Relaxed structures: TiMo

The crystal structure of TiMo was changed from Cmmm to CsCl type or CuPt type. The composition was held, and the atoms and the lattice relaxed within each structure's symmetry.

TiMo (R-3m), unstable to distortion according to a learned potential, relaxed in WC (ABINIT):
{"group": "R-3m", "cell": {"a": 3.007, "c": 12.127}, "sites": [["Mo", "3b", 0, 0, 0.5], ["Ti", "3a", 0, 0, 0]]}
